Relaxed structures: Ge3Si3N8

In Ge3Si3N8, a fraction x of the Ge atoms was replaced by Hf. Every composition used one cell of 14 atoms with 3 of these sites, and the atoms and the lattice relaxed.

HfGe2Si3N8 (Pm), unstable to distortion according to a learned potential, relaxed in PBEsol (VASP):
{"group": "Pm", "cell": {"a": 7.915, "b": 3.047, "c": 7.922, "beta": 117.81}, "sites": [["Ge", "1a", 0.7505, 0, 0.1601], ["Ge", "1b", 0.2318, 0.5, 0.838], ["Hf", "1b", 0.1741, 0.5, 0.4097], ["N", "1a", 0.004, 0, 0.3112], ["N", "1a", 0.2976, 0, 0.9856], ["N", "1a", 0.6669, 0, 0.3411], ["N", "1a", 0.6733, 0, 0.7018], ["N", "1b", 0.354, 0.5, 0.2955], ["N", "1b", 0.3548, 0.5, 0.6913], ["N", "1b", 0.6908, 0.5, 0.0157], ["N", "1b", 0.9629, 0.5, 0.6564], ["Si", "1a", 0.4184, 0, 0.2355], ["Si", "1a", 0.8224, 0, 0.5887], ["Si", "1b", 0.5984, 0.5, 0.7693]]}

Hf2GeSi3N8 (Pm), unstable to distortion according to a learned potential, relaxed in PBEsol (VASP):
{"group": "Pm", "cell": {"a": 7.925, "b": 3.081, "c": 7.992, "beta": 115.46}, "sites": [["Ge", "1b", 0.3883, 0.5, 0.2171], ["Hf", "1a", 0.1543, 0, 0.4355], ["Hf", "1b", 0.8424, 0.5, 0.5716], ["N", "1a", 0.0229, 0, 0.6629], ["N", "1a", 0.3097, 0, 0.2881], ["N", "1a", 0.3696, 0, 0.7], ["N", "1a", 0.7086, 0, 0.0296], ["N", "1b", 0.2884, 0.5, 0.9599], ["N", "1b", 0.6419, 0.5, 0.3033], ["N", "1b", 0.6821, 0.5, 0.7197], ["N", "1b", 0.9778, 0.5, 0.333], ["Si", "1a", 0.2535, 0, 0.8385], ["Si", "1a", 0.6106, 0, 0.7846], ["Si", "1b", 0.75, 0.5, 0.1562]]}

Hf3Si3N8 (Pm), relaxed in PBEsol (VASP):
{"group": "Pm", "cell": {"a": 8.089, "b": 3.145, "c": 8.158, "beta": 116.32}, "sites": [["Hf", "1a", 0.4349, 0, 0.1484], ["Hf", "1b", 0.2261, 0.5, 0.3943], ["Hf", "1b", 0.5816, 0.5, 0.8394], ["N", "1a", 0.028, 0, 0.706], ["N", "1a", 0.3271, 0, 0.3275], ["N", "1a", 0.6513, 0, 0.0147], ["N", "1a", 0.7016, 0, 0.3649], ["N", "1b", 0.3101, 0.5, 0.6666], ["N", "1b", 0.3114, 0.5, 0.9904], ["N", "1b", 0.7171, 0.5, 0.672], ["N", "1b", 0.9435, 0.5, 0.2706], ["Si", "1a", 0.7834, 0, 0.6006], ["Si", "1a", 0.8282, 0, 0.2436], ["Si", "1b", 0.1556, 0.5, 0.7609]]}
